Relaxed structures: InGaO3

Films of InGaO3 with (100) faces were cut to different thicknesses. Each has the bulk's composition, and bare surfaces. Indices refer to the conventional cell of the ordered crystal (C2/m). The in-plane lattice was held at the bulk's, and all atoms relaxed.

The (100) surface of InGaO3 (C2/m), 6.3 Å film, relaxed in PBEsol (Quantum ESPRESSO):
10
Lattice="3.2269 0 0 0 6.0072 0 0 0 17.348" pbc="T T F"
O 1.613 1.475 6.53
O 1.613 4.189 6.53
In 0 2.832 6.87
Ga 1.613 5.836 7.377
O 0 5.836 8.346
O 0 2.832 9.002
Ga 1.613 2.833 9.971
In 0 5.836 10.478
O 1.613 1.186 10.818
O 1.613 4.479 10.818

The (100) surface of InGaO3 (C2/m), 12.7 Å film, relaxed in PBEsol (Quantum ESPRESSO):
20
Lattice="3.2269 0 0 0 6.0072 0 0 0 23.6964" pbc="T T F"
O 1.613 4.178 6.53
O 1.613 1.441 6.555
In 0 2.813 6.835
Ga 1.613 5.807 7.43
O 0 5.793 8.408
O 0 2.84 8.955
Ga 1.613 2.775 9.9
In 0 5.829 10.575
O 1.613 1.161 10.754
O 1.613 4.372 10.857
O 0 5.626 12.839
O 0 2.83 12.942
In 1.613 4.169 13.121
Ga 0 1.216 13.796
O 1.613 1.152 14.742
O 1.613 4.206 15.289
Ga 0 4.191 16.266
In 1.613 1.178 16.862
O 0 2.551 17.142
O 0 5.82 17.167

The (100) surface of InGaO3 (C2/m), 19.0 Å film, relaxed in PBEsol (Quantum ESPRESSO):
30
Lattice="3.2269 0 0 0 6.0072 0 0 0 30.0448" pbc="T T F"
O 1.613 1.461 6.549
O 1.613 4.202 6.52
In 0 2.836 6.818
Ga 1.613 5.828 7.429
O 0 5.809 8.406
O 0 2.859 8.936
Ga 1.613 2.785 9.876
In 0 5.846 10.58
O 1.613 1.175 10.732
O 1.613 4.376 10.849
O 0 5.624 12.837
O 0 2.798 12.975
In 1.613 4.149 13.088
Ga 0 1.189 13.853
O 1.613 1.108 14.806
O 1.613 4.214 15.239
Ga 0 4.132 16.192
In 1.613 1.173 16.956
O 0 2.524 17.07
O 0 5.705 17.208
O 1.613 0.946 19.196
O 1.613 4.147 19.312
In 0 5.483 19.465
Ga 1.613 2.536 20.169
O 0 2.463 21.108
O 0 5.52 21.638
Ga 1.613 5.501 22.616
In 0 2.486 23.227
O 1.613 1.12 23.525
O 1.613 3.861 23.496
